Relaxed structures: Cr5Pt3

In Cr5Pt3, one Pt atom in 12 (next to 8 Cr and 4 Pt) was replaced by Al, Fe or Au. All runs used one cell of 32 atoms, in which the atoms and the lattice relaxed.

Cr5Pt3 (Cmmm), spin-polarized, relaxed in PBEsol (doubtful):
{"group": "Cmmm", "cell": {"a": 7.313, "b": 7.638, "c": 3.808}, "sites": [["Cr", "2a", 0, 0, 0], ["Cr", "4e", 0.25, 0.25, 0], ["Cr", "4j", 0, 0.2593, 0.5], ["Pt", "2b", 0, 0.5, 0], ["Pt", "4h", 0.2385, 0, 0.5]]}

Al substituting for Pt (next to 8 Cr and 4 Pt) in Cr5Pt3 (Cmmm), 1 in 12, spin-polarized, relaxed in PBEsol (doubtful):
{"group": "Fmmm", "cell": {"a": 7.43, "b": 14.873, "c": 15.326}, "sites": [["Al", "4a", 0, 0, 0], ["Cr", "8h", 0, 0.2493, 0.5], ["Cr", "8i", 0, 0, 0.2537], ["Cr", "16j", 0.25, 0.25, 0.1277], ["Cr", "16m", 0, 0.1317, 0.125], ["Cr", "16m", 0, 0.132, 0.3785], ["Cr", "16n", 0.2454, 0, 0.3737], ["Pt", "4b", 0, 0, 0.5], ["Pt", "8c", 0, 0.25, 0.25], ["Pt", "16k", 0.25, 0.1218, 0.25], ["Pt", "16o", 0.2455, 0.1279, 0]]}

Fe substituting for Pt (next to 8 Cr and 4 Pt) in Cr5Pt3 (Cmmm), 1 in 12, spin-polarized, relaxed in PBEsol (doubtful):
{"group": "Fmmm", "cell": {"a": 7.567, "b": 14.553, "c": 15.174}, "sites": [["Cr", "8h", 0, 0.2499, 0], ["Cr", "8i", 0, 0, 0.2472], ["Cr", "16j", 0.25, 0.25, 0.129], ["Cr", "16m", 0, 0.1199, 0.3755], ["Cr", "16m", 0, 0.1262, 0.1237], ["Cr", "16n", 0.2406, 0, 0.3813], ["Fe", "4b", 0, 0, 0.5], ["Pt", "4a", 0, 0, 0], ["Pt", "8c", 0, 0.25, 0.25], ["Pt", "16k", 0.25, 0.1191, 0.25], ["Pt", "16o", 0.2445, 0.1286, 0.5]]}

Au substituting for Pt (next to 8 Cr and 4 Pt) in Cr5Pt3 (Cmmm), 1 in 12, spin-polarized, relaxed in PBEsol (doubtful):
{"group": "Fmmm", "cell": {"a": 7.627, "b": 14.632, "c": 15.352}, "sites": [["Au", "4a", 0, 0, 0], ["Cr", "8h", 0, 0.2496, 0], ["Cr", "8i", 0, 0, 0.2487], ["Cr", "16j", 0.25, 0.25, 0.13], ["Cr", "16m", 0, 0.1245, 0.3744], ["Cr", "16m", 0, 0.1268, 0.1256], ["Cr", "16n", 0.2455, 0, 0.3787], ["Pt", "4b", 0, 0, 0.5], ["Pt", "8c", 0, 0.25, 0.25], ["Pt", "16k", 0.25, 0.1194, 0.25], ["Pt", "16o", 0.2479, 0.1315, 0.5]]}
